Relaxed structures: Cs2WO2S2

Biaxial strain was applied to Cs2WO2S2 in the (001) plane. Positive strain is tensile. The atoms and the rest of the lattice relaxed, so that the only stress is the imposed one.

Cs2WO2S2 (C2/c), relaxed in r2SCAN+rVV10+SOC:
{"group": "C2/c", "cell": {"a": 11.631, "b": 7.698, "c": 9.772, "beta": 117.74}, "sites": [["Cs", "8f", 0.1972, 0.0612, 0.3365], ["O", "8f", 0.1402, 0.453, 0.3178], ["S", "8f", 0.0126, 0.25, 0.942], ["W", "4e", 0, 0.4175, 0.75]]}

Cs2WO2S2 (C2/c), -0.75% biaxial strain in the (001) plane, relaxed in r2SCAN (doubtful: two programs disagree under PBEsol):
{"group": "C2/c", "cell": {"a": 11.924, "b": 7.684, "c": 10.188, "beta": 119.59}, "sites": [["Cs", "8f", 0.2038, 0.0578, 0.3348], ["O", "8f", 0.1389, 0.4498, 0.3187], ["S", "8f", 0.016, 0.252, 0.9366], ["W", "4e", 0, 0.4197, 0.75]]}

Cs2WO2S2 (C2/c), -0.75% biaxial strain in the (001) plane, relaxed in PBEsol (doubtful: two programs disagree under PBEsol):
{"group": "C2/c", "cell": {"a": 11.88, "b": 7.547, "c": 10.186, "beta": 120.47}, "sites": [["Cs", "8f", 0.2069, 0.0527, 0.8334], ["O", "8f", 0.1414, 0.4441, 0.8214], ["S", "8f", 0.017, 0.2524, 0.4368], ["W", "4e", 0, 0.4233, 0.25]]}

Cs2WO2S2 (C2/c), -0.75% biaxial strain in the (001) plane, relaxed in r2SCAN+rVV10+SOC:
{"group": "C2/c", "cell": {"a": 11.549, "b": 7.635, "c": 9.756, "beta": 117.13}, "sites": [["Cs", "8f", 0.1969, 0.0608, 0.3388], ["O", "8f", 0.1406, 0.4523, 0.317], ["S", "8f", 0.0116, 0.2489, 0.9418], ["W", "4e", 0, 0.4173, 0.75]]}

Cs2WO2S2 (C2/c), -1.5% biaxial strain in the (001) plane, relaxed in r2SCAN (doubtful: two programs disagree under PBEsol):
{"group": "C2/c", "cell": {"a": 11.837, "b": 7.626, "c": 10.15, "beta": 118.75}, "sites": [["Cs", "8f", 0.2035, 0.0572, 0.8377], ["O", "8f", 0.139, 0.4495, 0.8175], ["S", "8f", 0.0145, 0.2506, 0.4364], ["W", "4e", 0, 0.4193, 0.25]]}

Cs2WO2S2 (C2/c), -1.5% biaxial strain in the (001) plane, relaxed in PBEsol (doubtful: two programs disagree under PBEsol):
{"group": "C2/c", "cell": {"a": 11.792, "b": 7.49, "c": 10.159, "beta": 119.61}, "sites": [["Cs", "8f", 0.2069, 0.0516, 0.337], ["O", "8f", 0.1414, 0.4437, 0.32], ["S", "8f", 0.0155, 0.251, 0.9363], ["W", "4e", 0, 0.4229, 0.75]]}

Cs2WO2S2 (C2/c), -1.5% biaxial strain in the (001) plane, relaxed in r2SCAN+rVV10+SOC:
{"group": "C2/c", "cell": {"a": 11.465, "b": 7.577, "c": 9.742, "beta": 116.53}, "sites": [["Cs", "8f", 0.1967, 0.0602, 0.341], ["O", "8f", 0.141, 0.4516, 0.3162], ["S", "8f", 0.0106, 0.2481, 0.9417], ["W", "4e", 0, 0.4173, 0.75]]}

Cs2WO2S2 (C2/c), -2.25% biaxial strain in the (001) plane, relaxed in r2SCAN (doubtful: two programs disagree under PBEsol):
{"group": "C2/c", "cell": {"a": 11.748, "b": 7.568, "c": 10.131, "beta": 117.98}, "sites": [["Cs", "8f", 0.2033, 0.0563, 0.3406], ["O", "8f", 0.1393, 0.4488, 0.3165], ["S", "8f", 0.013, 0.2497, 0.9359], ["W", "4e", 0, 0.4193, 0.75]]}

Cs2WO2S2 (C2/c), -2.25% biaxial strain in the (001) plane, relaxed in PBEsol (doubtful: two programs disagree under PBEsol):
{"group": "C2/c", "cell": {"a": 11.703, "b": 7.433, "c": 10.139, "beta": 118.72}, "sites": [["Cs", "8f", 0.2071, 0.0503, 0.8407], ["O", "8f", 0.1415, 0.443, 0.8186], ["S", "8f", 0.0137, 0.2498, 0.4356], ["W", "4e", 0, 0.4229, 0.25]]}

Cs2WO2S2 (C2/c), -2.25% biaxial strain in the (001) plane, relaxed in r2SCAN+rVV10+SOC:
{"group": "C2/c", "cell": {"a": 11.38, "b": 7.52, "c": 9.74, "beta": 115.91}, "sites": [["Cs", "8f", 0.1966, 0.0595, 0.3435], ["O", "8f", 0.1415, 0.4508, 0.3154], ["S", "8f", 0.0093, 0.2475, 0.9412], ["W", "4e", 0, 0.4174, 0.75]]}

Cs2WO2S2 (C2/c), -2.25% biaxial strain in the (001) plane, other dimensions held, relaxed in r2SCAN (doubtful: two programs disagree under PBEsol):
{"group": "C2/c", "cell": {"a": 11.744, "b": 7.568, "c": 10.163, "beta": 119.79}, "sites": [["Cs", "8f", 0.2026, 0.0587, 0.8353], ["O", "8f", 0.1412, 0.4494, 0.8188], ["S", "8f", 0.0173, 0.2494, 0.438], ["W", "4e", 0, 0.4184, 0.25]]}

Cs2WO2S2 (C2/c), -2.25% biaxial strain in the (001) plane, other dimensions held, relaxed in PBEsol (doubtful: two programs disagree under PBEsol):
{"group": "C2/c", "cell": {"a": 11.701, "b": 7.433, "c": 10.161, "beta": 120.72}, "sites": [["Cs", "8f", 0.2055, 0.0543, 0.8338], ["O", "8f", 0.1437, 0.4444, 0.8215], ["S", "8f", 0.0185, 0.2489, 0.4384], ["W", "4e", 0, 0.421, 0.25]]}

Cs2WO2S2 (C2/c), -2.25% biaxial strain in the (001) plane, other dimensions held, relaxed in r2SCAN+rVV10+SOC:
{"group": "C2/c", "cell": {"a": 11.373, "b": 7.52, "c": 9.719, "beta": 117.21}, "sites": [["Cs", "8f", 0.1959, 0.0608, 0.8396], ["O", "8f", 0.1428, 0.4511, 0.817], ["S", "8f", 0.0126, 0.2473, 0.4434], ["W", "4e", 0, 0.4168, 0.25]]}
